Relaxed structures: Cs2KIrO6

In Cs2KIrO6, every K atom was replaced by Li, Na or Rb. Each began in the structure of Cs2KIrO6, and the atoms and the lattice relaxed within its symmetry.

Cs2KIrO6 (Fm-3m), relaxed in r2SCAN (VASP):
{"group": "Fm-3m", "cell": {"a": 9.005}, "sites": [["Cs", "8c", 0.25, 0.25, 0.25], ["Ir", "4b", 0, 0, 0.5], ["K", "4a", 0, 0, 0], ["O", "24e", 0, 0, 0.2942]]}

Cs2KIrO6 (Fm-3m), relaxed in SOGGA11-X (VASP):
{"group": "Fm-3m", "cell": {"a": 8.993}, "sites": [["Cs", "8c", 0.25, 0.25, 0.25], ["Ir", "4b", 0, 0, 0.5], ["K", "4a", 0, 0, 0], ["O", "24e", 0, 0, 0.2965]]}

Cs2KIrO6 (Fm-3m), relaxed in LDA (SIESTA):
{"group": "Fm-3m", "cell": {"a": 8.719}, "sites": [["Cs", "8c", 0.25, 0.25, 0.25], ["Ir", "4b", 0, 0, 0.5], ["K", "4a", 0, 0, 0], ["O", "24e", 0, 0, 0.2894]]}

Cs2LiIrO6 (Fm-3m), unstable to distortion according to a learned potential, relaxed in r2SCAN (VASP):
{"group": "Fm-3m", "cell": {"a": 8.508}, "sites": [["Cs", "8c", 0.25, 0.25, 0.25], ["Ir", "4b", 0, 0, 0.5], ["Li", "4a", 0, 0, 0], ["O", "24e", 0, 0, 0.2809]]}

Cs2LiIrO6 (Fm-3m), unstable to distortion according to a learned potential, relaxed in SOGGA11-X (VASP):
{"group": "Fm-3m", "cell": {"a": 8.584}, "sites": [["Cs", "8c", 0.25, 0.25, 0.25], ["Ir", "4b", 0, 0, 0.5], ["Li", "4a", 0, 0, 0], ["O", "24e", 0, 0, 0.2858]]}

Cs2NaIrO6 (Fm-3m), relaxed in r2SCAN (VASP):
{"group": "Fm-3m", "cell": {"a": 8.673}, "sites": [["Cs", "8c", 0.25, 0.25, 0.25], ["Ir", "4b", 0, 0, 0.5], ["Na", "4a", 0, 0, 0], ["O", "24e", 0, 0, 0.2856]]}

Cs2NaIrO6 (Fm-3m), relaxed in SOGGA11-X (VASP):
{"group": "Fm-3m", "cell": {"a": 8.727}, "sites": [["Cs", "8c", 0.25, 0.25, 0.25], ["Ir", "4b", 0, 0, 0.5], ["Na", "4a", 0, 0, 0], ["O", "24e", 0, 0, 0.2898]]}

Cs2RbIrO6 (Fm-3m), relaxed in r2SCAN (VASP):
{"group": "Fm-3m", "cell": {"a": 9.191}, "sites": [["Cs", "8c", 0.25, 0.25, 0.25], ["Ir", "4b", 0, 0, 0.5], ["O", "24e", 0, 0, 0.2986], ["Rb", "4a", 0, 0, 0]]}

Cs2RbIrO6 (Fm-3m), relaxed in SOGGA11-X (VASP):
{"group": "Fm-3m", "cell": {"a": 9.161}, "sites": [["Cs", "8c", 0.25, 0.25, 0.25], ["Ir", "4b", 0, 0, 0.5], ["O", "24e", 0, 0, 0.3004], ["Rb", "4a", 0, 0, 0]]}

Cs2RbIrO6 (Fm-3m), relaxed in LDA (SIESTA):
{"group": "Fm-3m", "cell": {"a": 8.907}, "sites": [["Cs", "8c", 0.25, 0.25, 0.25], ["Ir", "4b", 0, 0, 0.5], ["O", "24e", 0, 0, 0.2941], ["Rb", "4a", 0, 0, 0]]}
